Relaxed structures: Mg2Zn3O5

In Mg2Zn3O5, one Zn atom in 9 (site 2 of 2) was replaced by Ni or Ga. All runs used one cell of 30 atoms, in which the atoms and the lattice relaxed.

Ni substituting for Zn (site 2 of 2) in Mg2Zn3O5 (Imm2), 1 in 9, spin-polarized, relaxed in PBEsol (VASP):
30
Lattice="-4.5681 -3.2209 -0.0178 4.5682 -6.442 0.0161 -2.2536 -1.6091 8.0266" pbc="T T T"
Zn -4.521 -3.207 -0.01
Zn 0.035 -3.225 0.008
O -1.087 -1.602 0.017
O 1.145 -6.446 1.602
Zn -2.267 -4.83 1.607
Zn 2.302 -4.838 1.612
O -3.41 -3.212 1.617
O 1.157 -3.225 1.625
Zn -2.254 -1.604 1.611
Mg -0.018 -9.664 3.225
O -1.139 -8.054 3.212
Mg -0.024 -6.441 3.19
O -1.144 -4.825 3.233
Mg -0.013 -3.22 3.209
O -1.139 -1.613 3.24
Mg -2.297 -8.064 4.806
Mg 2.265 -8.044 4.848
O -3.411 -6.444 4.784
O 1.138 -6.442 4.783
Mg -2.301 -4.826 4.837
O -3.439 -3.216 4.819
O -1.119 -8.08 6.381
Zn 0.027 -6.457 6.412
Zn -4.534 -6.429 6.405
O -5.675 -4.801 6.378
O -1.109 -4.83 6.409
Ni -4.533 -3.215 6.444
Zn -2.231 -8.06 8.011
O -3.381 -6.443 8.013
O 1.179 -6.447 8.018

Ga substituting for Zn (site 2 of 2) in Mg2Zn3O5 (Imm2), 1 in 9, relaxed in PBEsol (VASP):
30
Lattice="-4.5819 -3.2403 0.0028 4.5806 -6.4789 -0.0012 -2.2949 -1.6215 8.0581" pbc="T T T"
Zn 0.018 -6.483 0.022
Zn 0.044 -3.259 0.001
Zn -4.553 -3.221 0.025
Zn 2.285 -8.099 1.626
O 1.151 -6.478 1.631
Zn -2.274 -4.868 1.606
Zn 2.298 -4.854 1.616
O -3.436 -3.249 1.642
O 1.142 -3.234 1.624
Mg -0.052 -9.722 3.204
Mg -0.039 -6.473 3.208
Mg -0.029 -3.248 3.207
O -1.148 -8.1 3.256
O -1.161 -4.852 3.251
O -1.157 -1.63 3.253
Mg -2.331 -8.102 4.832
Mg 2.257 -8.085 4.838
O -3.441 -6.481 4.81
O 1.136 -6.483 4.807
Mg -2.318 -4.876 4.838
O -3.495 -3.237 4.9
O -1.098 -8.18 6.422
Zn -4.557 -6.501 6.444
Zn 0.016 -6.46 6.441
O -1.151 -4.855 6.419
O -5.674 -4.781 6.425
Ga -4.578 -3.236 6.462
O -3.416 -6.484 8.048
O -3.468 -3.235 7.984
O -3.43 -9.724 8.055
